Mg2Cr2Zr2O9 (P-3c1)

The starting structure is that of Mn2Zn2Nb2O9 (P3c1), with Mn replaced by Cr, Nb replaced by Zr, and Zn replaced by Mg.

VASP relaxed the atoms and the lattice in PBE+U, with PBE PAW potentials (O, Mg, Cr_pv, Zr_sv), a 520 eV cutoff, Gaussian smearing of 0.05 eV, U = 3.7 eV on Cr d and 5×5×2 k-points along the computed cell's own vectors. r2SCAN was run once at that geometry, with no U, from the same starting spins. Its potential for Cr has the 3p shell in the core. The spins are collinear and spin–orbit coupling is left out, so no moment has an orbital part. An atom's moment is the part within a sphere round it, so the atoms' moments needn't add up to the cell's. In a test, such moments on V to Ni lay typically 0.2 to 0.4 μB from measured ordered moments. In a test, a search of spin orders like the one below ended with antiparallel spins for three in four known antiferromagnets, and with parallel ones for seven in eight ferromagnets.

Computing times, on virtual CPUs of a shared Intel Xeon server
Method | k-points | Work | Runs | Total CPU time
PBE+U (VASP) | 5×5×2 | 1 cell of 30 atoms, relaxed | 6 | 2.2 h
r2SCAN (VASP) | 5×5×2 | 1 cell of 30 atoms, fixed geometry | 1 | 40 min
A total includes any relaxation, mostly from another method's geometry, and further runs for band edges, spin states, other properties or references, whose cells and meshes can differ.

The PBE+U formation energy is against the pure elements, each relaxed by the same method but with no U on Cr. It includes the fitted corrections of Wang et al. (2021) that the Materials Project uses: −0.687 eV for each O and −1.999 eV for each Cr. In a test on known compounds, such values lay typically 0.05 eV per atom from measured enthalpies, and over 0.18 in one case of ten. It doesn't show whether the crystal is stable against other compounds.

Property | Method and value
Net spin moment of the 30-atom cell | PBE+U gives 0.00 μB, r2SCAN gives 0.00 μB
Formation energy | PBE+U gives −3.126 eV/atom
Volume | PBE+U gives 11.30 Å³ per atom

In PBE+U the state given has antiparallel spins that cancel, and a gap at the computed k-points. Its spins started with sizes of 4 μB on Cr. The crystal was first relaxed from a start with parallel spins, and two other patterns of signs were then tried at that geometry. The lower lay 6 meV per atom of Cr below the first state, so it was relaxed in its turn and is the one given. The first had parallel spins, with a net moment of 12.00 μB for this cell. So small a difference leaves the true order open. The relaxation kept the symmetry of the atoms and their starting spins. Any distortions of under 0.02 Å were then averaged out. The crystal started in the space group P3c1 and ended in P-3c1. That change may belong to this one state at 0 K, and need not be seen in a sample.

The crystal is trigonal (P-3c1). Its 30-atom cell in JSON:
{"lattice_angstrom": [[5.2468, 0.0, 0.0], [-2.6234, 4.5439, 0.0], [0.0, 0.0, 14.2208]], "species": ["O", "O", "O", "O", "O", "O", "O", "O", "O", "O", "O", "O", "O", "O", "O", "O", "O", "O", "Mg", "Mg", "Mg", "Mg", "Cr", "Cr", "Cr", "Cr", "Zr", "Zr", "Zr", "Zr"], "fractional": [[0.6556, 0.6329, 0.5824], [0.0, 0.7064, 0.753], [0.6329, 0.9773, 0.4236], [0.3444, 0.3671, 0.4236], [0.9773, 0.3444, 0.5824], [0.7064, 0.7064, 0.253], [0.0227, 0.3671, 0.9236], [0.3671, 0.0227, 0.5824], [0.3671, 0.3444, 0.0824], [0.0227, 0.6556, 0.4236], [0.6329, 0.6556, 0.9236], [0.6556, 0.0227, 0.0824], [0.7064, 0.0, 0.753], [0.2936, 0.2936, 0.753], [0.2936, 0.0, 0.253], [0.9773, 0.6329, 0.0824], [0.0, 0.2936, 0.253], [0.3444, 0.9773, 0.9236], [0.6667, 0.3333, 0.6992], [0.3333, 0.6667, 0.3068], [0.3333, 0.6667, 0.8068], [0.6667, 0.3333, 0.1992], [0.3333, 0.6667, 0.0117], [0.3333, 0.6667, 0.5117], [0.6667, 0.3333, 0.9943], [0.6667, 0.3333, 0.4943], [0.0, 0.0, 0.6457], [0.0, 0.0, 0.1457], [0.0, 0.0, 0.8603], [0.0, 0.0, 0.3603]]}

Spin moments in μB, in the same order of atoms:
PBE+U: 0.00 0.00 0.00 0.00 0.00 0.00 0.00 0.00 0.00 0.00 0.00 0.00 0.00 0.00 0.00 0.00 0.00 0.00 0.00 0.00 0.00 0.00 2.92 2.92 −2.92 −2.92 0.00 0.00 0.00 0.00
r2SCAN: 0.00 0.00 0.00 0.00 0.00 0.00 0.00 0.00 0.00 0.00 0.00 0.00 0.00 0.00 0.00 0.00 0.00 0.00 0.00 0.00 0.00 0.00 2.86 2.86 −2.86 −2.86 0.00 0.00 0.00 0.00